CaB2S4 (I4/m)

The starting structure is a calculated one from the Alexandria database (agm003451593).

How was it computed?
We optimised the atoms and lattice with plane-wave r2SCAN in our DFT code, keeping the symmetry. We then ran the hybrid HSE06 (our DFT code) on the result. For comparison we relaxed it with PBEsol (our DFT code).

Computing times, on virtual CPUs of a shared AMD EPYC server
Method | k-points | One run
r2SCAN (our DFT code) | 8×8×8 | 52 s on 1 CPU
r2SCAN (VASP) | 8×8×8 | not given
PBEsol (our DFT code) | 8×8×8 | 35 s on 1 CPU
mBEEF (VASP) | 8×8×8 | not given
TASK (GPAW) | 8×8×8 | not given
r2SCANh (VASP) | 3×3×3 | not given
HSE06 (our DFT code) | 8×8×8 | 51 s on 6 CPUs
RPA@r2SCAN (VASP) | n/a | not given
One run is the wall time to compute the 7-atom cell from scratch, at fixed geometry with those k-points, plus any analysis of its bands, orbitals and charges, which differs between methods. Semilocal runs correct the energies, forces and stresses of r2SCANh (VASP) for a coarse k-mesh, and a single run's time leaves them out. The RPA's time for a cell covers about twenty starts of its program, on the primitive cell and several k-meshes, which count as one run.

A machine-learned potential finds that this structure, once disturbed, distorts and gains at least 63 meV per atom. The formation energy's elemental references include the S8 molecule.

Where are the atoms?
{"space_group": "I4/m (No. 87)", "abc_angstrom": [7.137, 7.137, 5.144], "angles": [90, 90, 90], "sites": [["B", "4d", 0, 0.5, 0.25], ["S", "8h", 0.1524, 0.3674, 0], ["Ca", "2a", 0, 0, 0]]}

Ca has 4 S at 2.84 Å; B has 4 S at 1.93 Å.

What does the calculation predict?
Property | Method and value
Band gap (eV) | r2SCAN gives 3.17, HSE06 gives 3.81, PBEsol gives 2.57
Formation energy (eV/atom) | r2SCAN gives −1.006, PBEsol gives −0.905
Volume per atom (Å³) | r2SCAN gives 18.71, PBEsol gives 17.95
Bulk modulus (GPa) | PBEsol gives 35
Harmonic-mean electron mass (m_e) | HSE06 gives 0.509, PBEsol gives 0.504
Harmonic-mean hole mass (m_e) | PBEsol gives 0.95

In r2SCAN the gap is nearly direct; the valence edge is mainly S p; the conduction edge is mainly B s and S p. TASK in the program GPAW disagrees on the harmonic-mean electron mass, giving 1.305 m_e. The cohesive energies that follow leave out zero-point motion and spin-orbit coupling. Auxiliary-field quantum Monte Carlo (AFQMC, in our DFT code with VASP) gives a cohesive energy of 4.73 ± 0.07 eV/atom at the r2SCAN geometry, while PBEsol gives 5.03, r2SCAN gives 4.73, Hartree-Fock gives 3.14 and the RPA on Hartree-Fock's orbitals gives 4.42.

What is known of its stability?
At 0 K, PBEsol finds it unstable, with imaginary vibration at the zone centre (down to 118i cm⁻¹). The RPA's numerical error is about 5 meV per atom in a crystal with a clear gap and 15 in one without, or at times three times that, so it doesn't resolve smaller differences. In RPA@r2SCAN (VASP), at the r2SCAN geometry, this crystal's formation energy from the elements is −1.106 eV/atom.